Relaxed structures: Fe3Ir

In Fe3Ir, one Ir atom in 8 was replaced by Co, Pt or Au. All runs used one cell of 32 atoms, in which the atoms and the lattice relaxed.

Co substituting for Ir in Fe3Ir (R-3m), 1 in 8, spin-polarized, relaxed in PBEsol:
{"group": "R-3m", "cell": {"a": 8.127, "c": 20.343}, "sites": [["Co", "3b", 0, 0, 0.5], ["Fe", "9d", 0, 0.5, 0.5], ["Fe", "9e", 0, 0.5, 0], ["Fe", "18h", 0.0003, 0.5001, 0.3751], ["Fe", "18h", 0.0006, 0.5003, 0.7501], ["Fe", "18h", 0.0061, 0.503, 0.1259], ["Ir", "3a", 0, 0, 0], ["Ir", "6c", 0, 0, 0.1261], ["Ir", "6c", 0, 0, 0.2513], ["Ir", "6c", 0, 0, 0.3783]]}

Co substituting for Ir in Fe3Ir (R-3m), 1 in 8, spin-polarized, relaxed in r2SCAN:
{"group": "R-3m", "cell": {"a": 8.201, "c": 20.841}, "sites": [["Co", "3b", 0, 0, 0.5], ["Fe", "9d", 0, 0.5, 0.5], ["Fe", "9e", 0, 0.5, 0], ["Fe", "18h", 0.0003, 0.5002, 0.7501], ["Fe", "18h", 0.0008, 0.5004, 0.3749], ["Fe", "18h", 0.0055, 0.5028, 0.1261], ["Ir", "3a", 0, 0, 0], ["Ir", "6c", 0, 0, 0.1257], ["Ir", "6c", 0, 0, 0.2509], ["Ir", "6c", 0, 0, 0.3781]]}

Pt substituting for Ir in Fe3Ir (R-3m), 1 in 8, spin-polarized, relaxed in PBEsol:
{"group": "R-3m", "cell": {"a": 8.159, "c": 20.549}, "sites": [["Fe", "9d", 0, 0.5, 0.5], ["Fe", "9e", 0, 0.5, 0], ["Fe", "18h", 0.0006, 0.5003, 0.7501], ["Fe", "18h", 0.0006, 0.5003, 0.125], ["Fe", "18h", 0.0025, 0.5012, 0.3754], ["Ir", "3b", 0, 0, 0.5], ["Ir", "6c", 0, 0, 0.1259], ["Ir", "6c", 0, 0, 0.2499], ["Ir", "6c", 0, 0, 0.375], ["Pt", "3a", 0, 0, 0]]}

Pt substituting for Ir in Fe3Ir (R-3m), 1 in 8, spin-polarized, relaxed in r2SCAN:
{"group": "R-3m", "cell": {"a": 8.22, "c": 21.109}, "sites": [["Fe", "9d", 0, 0.5, 0.5], ["Fe", "9e", 0, 0.5, 0], ["Fe", "18h", 0.0001, 0.5001, 0.2499], ["Fe", "18h", 0.0004, 0.5002, 0.1251], ["Fe", "18h", 0.0021, 0.501, 0.3755], ["Ir", "3b", 0, 0, 0.5], ["Ir", "6c", 0, 0, 0.1256], ["Ir", "6c", 0, 0, 0.2501], ["Ir", "6c", 0, 0, 0.3752], ["Pt", "3a", 0, 0, 0]]}

Au substituting for Ir in Fe3Ir (R-3m), 1 in 8, spin-polarized, relaxed in PBEsol:
{"group": "R-3m", "cell": {"a": 8.172, "c": 20.551}, "sites": [["Au", "3b", 0, 0, 0.5], ["Fe", "9d", 0, 0.5, 0.5], ["Fe", "9e", 0, 0.5, 0], ["Fe", "18h", 0.0006, 0.5003, 0.2503], ["Fe", "18h", 0.0015, 0.5008, 0.625], ["Fe", "18h", 0.0055, 0.5027, 0.8758], ["Ir", "3a", 0, 0, 0], ["Ir", "6c", 0, 0, 0.1251], ["Ir", "6c", 0, 0, 0.2505], ["Ir", "6c", 0, 0, 0.3737]]}

Au substituting for Ir in Fe3Ir (R-3m), 1 in 8, spin-polarized, relaxed in r2SCAN:
{"group": "R-3m", "cell": {"a": 8.246, "c": 21.054}, "sites": [["Au", "3b", 0, 0, 0.5], ["Fe", "9d", 0, 0.5, 0.5], ["Fe", "9e", 0, 0.5, 0], ["Fe", "18h", 0.0004, 0.5002, 0.75], ["Fe", "18h", 0.0009, 0.5004, 0.6254], ["Fe", "18h", 0.0058, 0.5029, 0.8758], ["Ir", "3a", 0, 0, 0], ["Ir", "6c", 0, 0, 0.1248], ["Ir", "6c", 0, 0, 0.2503], ["Ir", "6c", 0, 0, 0.3742]]}
